Computed properties of NiAu2Zn3 (P4/mmm)

The starting structure is a calculated one from the Alexandria database (agm005716095).

We optimised the atoms and lattice with plane-wave r2SCAN, keeping the symmetry. For comparison we relaxed it with the hybrid HSE06.

Computing times, on virtual CPUs of a shared AMD EPYC server
Method | k-points | One run
r2SCAN | 12×12×4 | 45 s on 1 CPU
r2SCAN+SOC | 12×12×4 | 51 s on 2 CPUs
HSE06 | 10×10×3 | 37 s on 4 CPUs
PBEsol+DMFT (w2dynamics) | 16×16×6 | not given
One run is the wall time to compute the 6-atom cell from scratch, at fixed geometry with those k-points, plus any analysis of its bands, orbitals and charges, which differs between methods. DMFT's k-points and times are for primitive cells, which can have fewer atoms, and one run covers its bands and all the iterations of its loop.

The properties listed below are for a state with no moment on Ni. The plasma energy is the unscreened one, from the bands' slopes on the Fermi surface, which was sampled on a fine grid of its own, and not on the k-mesh. It is not the plasmon's energy, which is shifted by transitions between bands. Among metals that have been measured, Drude fits to optical data mostly come within 10% of such values for simple and noble metals. They are up to about 40% lower for transition metals and their compounds, and lower still for strongly correlated ones. The mean over directions is a root mean square. Spin-orbit coupling can matter with Au: in tests on metals with 5d elements, it lowered the plasma energy by 5% typically and 17% at most. The resistivity is only the part that phonons cause in a perfect, ordered crystal, by the Boltzmann equation with harmonic phonons and no thermal expansion. In tests, half of 74 compounds measured 1.1 to 2 times r2SCAN's value, or 1.2 to 2.1 times PBEsol's, in part from their defects. A quarter measured more, carbides often several times as much, and a few about a third less than was computed. Spin-orbit coupling is left out, and can matter with Au: in tests with Ta, W, Re, Ir and Pt, leaving it out put the resistivity 4 to 36% low. The mean over directions is the inverse of the mean conductivity, and is near a polycrystal's value. HSE06 tends to make a metal's bands too wide and its moments too large, so a GGA is often nearer to measurement.

The crystal is tetragonal (P4/mmm). Its primitive cell in JSON:
{"lattice_angstrom": [[3.0068, 0.0, 0.0], [0.0, 3.0068, 0.0], [0.0, 0.0, 9.4654]], "species": ["Ni", "Zn", "Zn", "Zn", "Au", "Au"], "fractional": [[0.0, 0.0, 0.0], [0.5, 0.5, 0.5], [0.5, 0.5, 0.1383], [0.5, 0.5, 0.8618], [0.0, 0.0, 0.3168], [0.0, 0.0, 0.6832]]}

Formation energy (eV/atom): r2SCAN gives −0.214, HSE06 gives −0.237
Volume per atom (Å³): r2SCAN gives 14.26, HSE06 gives 14.57
Resistivity from phonons at 300 K (mean over directions), in μΩ cm: r2SCAN gives 9.09
Drude plasma energy (mean over directions), in eV: r2SCAN gives 7.56

It has no band gap in r2SCAN. It has none in HSE06 either. With a finer grid through the Fermi surface, r2SCAN gives a Drude plasma energy (mean over directions) of 7.77 eV. Dynamical mean-field theory (PBEsol+DMFT in w2dynamics; U = 8.5 eV and J = 0.93 eV on Ni d) describes the paramagnet at 600 K. Such results depend on U and J. The paramagnet is a Fermi liquid. It has a mass enhancement of 1.1 and no large unscreened d moment.

At 0 K, r2SCAN finds no imaginary vibration in a supercell of 192 atoms.